Relaxed structures: Sc2GaAl3N6

Films of Sc2GaAl3N6 with (100) faces were cut to different thicknesses. Each has the bulk's composition, and bare surfaces. Indices refer to the conventional cell of the ordered crystal (C2/m). On the tetragonal axes of the simpler crystal in which Sc and Ga aren't told apart, (100) is of the type {112}. The in-plane lattice was held at the bulk's, and all atoms relaxed.

The (100) surface of Sc2GaAl3N6 (C2/m), 4.5 Å film, relaxed in PBE (Quantum ESPRESSO):
12
Lattice="4.3261 0 0 0 6.0309 0 0 0 16.0332" pbc="T T F"
Sc 2.163 3.056 6.409
N 0 2.998 6.541
N 0 0.077 6.693
Al 2.163 0.062 6.819
Al 0 1.569 8.017
N 2.163 1.569 8.017
Ga 0 4.584 8.017
N 2.163 4.584 8.017
Al 2.163 3.075 9.214
N 0 3.06 9.34
N 0 0.139 9.492
Sc 2.163 0.081 9.624

The (100) surface of Sc2GaAl3N6 (C2/m), 9.1 Å film, relaxed in PBE (Quantum ESPRESSO):
24
Lattice="4.3261 0 0 0 6.0309 0 0 0 20.5589" pbc="T T F"
N 0 3.001 6.511
Sc 2.163 3.083 6.466
N 0 0.081 6.701
Al 2.163 0.076 6.848
Al 0 1.63 7.861
Ga 0 4.504 7.857
N 2.163 4.555 7.948
N 2.163 1.609 7.965
N 0 3.173 9.468
N 0 0.025 9.62
Sc 2.163 0.044 9.617
Al 2.163 3.094 9.559
Sc 0 1.646 10.942
N 2.163 1.665 10.939
Al 0 4.627 10.999
N 2.163 4.548 11.091
N 0 0.081 12.594
N 0 3.167 12.611
Al 2.163 0.06 12.698
Ga 2.163 3.217 12.702
Al 0 1.615 13.711
N 2.163 1.609 13.858
N 2.163 4.72 14.048
Sc 0 4.638 14.093

The (100) surface of Sc2GaAl3N6 (C2/m), 13.6 Å film, relaxed in PBE (Quantum ESPRESSO):
36
Lattice="4.3261 0 0 0 6.0309 0 0 0 25.0845" pbc="T T F"
N 0 3.014 6.523
Sc 2.163 3.097 6.463
N 0 0.106 6.706
Al 2.163 0.099 6.84
Al 0 1.648 7.896
Ga 0 4.526 7.875
N 2.163 4.57 7.945
N 2.163 1.627 7.992
Al 2.163 3.09 9.528
N 0 3.153 9.462
N 0 0.022 9.59
Sc 2.163 0.043 9.589
Sc 0 1.634 11.011
N 2.163 1.632 11.024
Al 0 4.63 11.032
N 2.163 4.564 11.082
N 0 0.122 12.542
Al 2.163 0.122 12.542
N 0 3.137 12.542
Ga 2.163 3.137 12.542
N 2.163 1.71 14.002
Al 0 1.645 14.052
Sc 0 4.641 14.073
N 2.163 4.643 14.06
N 0 0.221 15.495
Sc 2.163 0.2 15.496
N 0 3.121 15.623
Al 2.163 3.184 15.557
N 2.163 1.704 17.14
N 2.163 4.647 17.093
Ga 0 1.748 17.209
Al 0 4.626 17.189
Al 2.163 0.145 18.245
N 0 0.137 18.379
Sc 2.163 3.178 18.622
N 0 3.26 18.562
